Relaxed structures: W7Mo5

One point defect at a time was put into W7Mo5: W-on-Mo antisite (site 3 of 3); W vacancy (site 3 of 3). The perfect cell has 24 atoms. Its lattice was held, and the atoms relaxed.

W7Mo5 (Cmmm), relaxed in r2SCAN+SOC:
{"group": "Cmmm", "cell": {"a": 6.329, "b": 18.947, "c": 3.163}, "sites": [["Mo", "2b", 0, 0.5, 0], ["Mo", "4f", 0.25, 0.25, 0.5], ["Mo", "4i", 0, 0.3328, 0], ["W", "2a", 0, 0, 0], ["W", "4i", 0, 0.1667, 0], ["W", "8q", 0.2492, 0.4165, 0.5]]}

A neutral W-on-Mo antisite (site 3 of 3) in W7Mo5 (Cmmm), 24-atom cell, relaxed in r2SCAN:
24
Lattice="6.3267 0 0 0 0 6.3285 3.1633 -9.4688 0" pbc="T T T"
W 3.163 -9.467 0
W 3.163 -6.31 0
Mo 6.327 -6.305 0
W 3.163 -3.167 0
W 6.327 -3.157 0
Mo 3.163 -0.002 0
W 4.749 -7.887 1.582
W 7.904 -7.887 1.582
Mo 4.746 -4.736 1.583
Mo 7.907 -4.736 1.583
W 1.585 -1.58 1.583
W 4.742 -1.58 1.583
W 3.163 -9.467 3.164
W 3.163 -6.312 3.164
Mo 6.327 -6.307 3.164
Mo 3.163 -3.164 3.164
W 6.327 -3.157 3.164
Mo 3.163 0.001 3.164
W 4.749 -7.887 4.746
W 7.904 -7.887 4.746
Mo 4.746 -4.736 4.746
Mo 7.907 -4.736 4.746
W 1.585 -1.58 4.745
W 4.742 -1.58 4.745

A neutral W-on-Mo antisite (site 3 of 3) in W7Mo5 (Cmmm), 24-atom cell, relaxed in PBEsol:
24
Lattice="6.2882 0 0 0 0 6.2929 3.1441 -9.4256 0" pbc="T T T"
W 3.144 -9.424 0
W 3.144 -6.28 0
Mo 6.288 -6.276 0
W 3.144 -3.154 0
W 6.288 -3.145 0
Mo 3.144 -0.001 0
W 4.722 -7.85 1.574
W 7.855 -7.85 1.574
Mo 4.717 -4.714 1.574
Mo 7.859 -4.714 1.574
W 1.576 -1.573 1.575
W 4.712 -1.573 1.575
W 3.144 -9.423 3.146
W 3.144 -6.281 3.146
Mo 6.288 -6.277 3.146
Mo 3.144 -3.151 3.146
W 6.288 -3.145 3.146
Mo 3.144 0.001 3.146
W 4.722 -7.85 4.719
W 7.855 -7.85 4.719
Mo 4.717 -4.714 4.719
Mo 7.859 -4.714 4.719
W 1.576 -1.573 4.718
W 4.712 -1.573 4.718

A neutral W-on-Mo antisite (site 3 of 3) in W7Mo5 (Cmmm), 24-atom cell, relaxed in r2SCAN+SOC:
24
Lattice="6.3294 0 0 0 0 6.3267 3.1647 -9.4734 0" pbc="T T T"
W 3.165 -9.472 0
W 3.165 -6.313 0
Mo 6.329 -6.307 0
W 3.165 -3.17 0
W 6.329 -3.158 0
Mo 3.165 -0.001 0
W 4.752 -7.891 1.582
W 7.907 -7.891 1.582
Mo 4.748 -4.738 1.583
Mo 7.911 -4.738 1.583
W 1.586 -1.58 1.583
W 4.743 -1.58 1.583
W 3.165 -9.471 3.163
W 3.165 -6.316 3.163
Mo 6.329 -6.309 3.163
Mo 3.165 -3.168 3.163
W 6.329 -3.158 3.163
Mo 3.165 0.001 3.163
W 4.752 -7.891 4.745
W 7.907 -7.891 4.745
Mo 4.748 -4.738 4.744
Mo 7.911 -4.738 4.744
W 1.586 -1.58 4.744
W 4.743 -1.58 4.744

A neutral W vacancy (site 3 of 3) in W7Mo5 (Cmmm), 24-atom cell, relaxed in r2SCAN:
23
Lattice="6.3267 0 0 0 0 6.3285 3.1633 -9.4688 0" pbc="T T T"
W 3.163 -6.314 0
Mo 6.325 -6.302 0
Mo 3.173 -3.156 0.01
W 6.314 -3.141 0.008
Mo 3.17 -0.008 0.007
W 6.313 -0.014 0.009
W 4.752 -7.887 1.582
W 7.906 -7.917 1.582
Mo 1.583 -4.737 1.582
Mo 4.745 -4.705 1.582
W 1.586 -1.579 1.582
W 3.163 -6.314 3.164
Mo 6.325 -6.302 3.164
Mo 3.173 -3.156 3.155
W 6.314 -3.141 3.156
Mo 3.17 -0.008 3.157
W 6.313 -0.014 3.155
W 4.752 -7.926 4.746
W 7.906 -7.885 4.746
Mo 1.585 -4.698 4.746
Mo 4.751 -4.74 4.746
W 1.59 -1.583 4.746
W 4.742 -1.579 4.746

A neutral W vacancy (site 3 of 3) in W7Mo5 (Cmmm), 24-atom cell, relaxed in PBEsol:
23
Lattice="6.2882 0 0 0 0 6.2929 3.1441 -9.4256 0" pbc="T T T"
Mo 6.286 -6.273 0
Mo 3.156 -3.14 0.011
W 6.274 -3.127 0.011
Mo 3.154 -0.011 0.009
W 6.273 -0.017 0.011
W 4.724 -7.853 1.573
W 7.856 -7.876 1.573
Mo 1.573 -4.712 1.573
Mo 4.716 -4.687 1.573
W 1.58 -1.573 1.573
W 3.143 -6.282 3.147
Mo 6.286 -6.273 3.146
Mo 3.156 -3.14 3.135
W 6.274 -3.127 3.136
Mo 3.154 -0.011 3.138
W 6.273 -0.017 3.135
W 4.723 -7.889 4.72
W 7.856 -7.849 4.72
Mo 1.574 -4.676 4.72
Mo 4.721 -4.717 4.72
W 1.581 -1.577 4.72
W 4.712 -1.574 4.72
W 3.143 -6.282 6.292

A neutral W vacancy (site 3 of 3) in W7Mo5 (Cmmm), 24-atom cell, relaxed in r2SCAN+SOC:
23
Lattice="6.3294 0 0 0 0 6.3267 3.1647 -9.4734 0" pbc="T T T"
W 3.164 -6.318 0
Mo 6.327 -6.303 0.001
Mo 3.175 -3.16 0.012
W 6.315 -3.14 0.011
Mo 3.174 -0.009 0.009
W 6.316 -0.015 0.012
W 4.755 -7.892 1.582
W 7.908 -7.919 1.582
Mo 1.583 -4.739 1.582
Mo 4.746 -4.71 1.582
W 1.592 -1.58 1.582
W 3.164 -6.318 3.164
Mo 6.327 -6.303 3.163
Mo 3.175 -3.16 3.151
W 6.315 -3.14 3.152
Mo 3.174 -0.009 3.154
W 6.316 -0.015 3.152
W 4.755 -7.929 4.745
W 7.908 -7.89 4.745
Mo 1.586 -4.7 4.745
Mo 4.752 -4.741 4.745
W 1.59 -1.583 4.745
W 4.741 -1.58 4.745
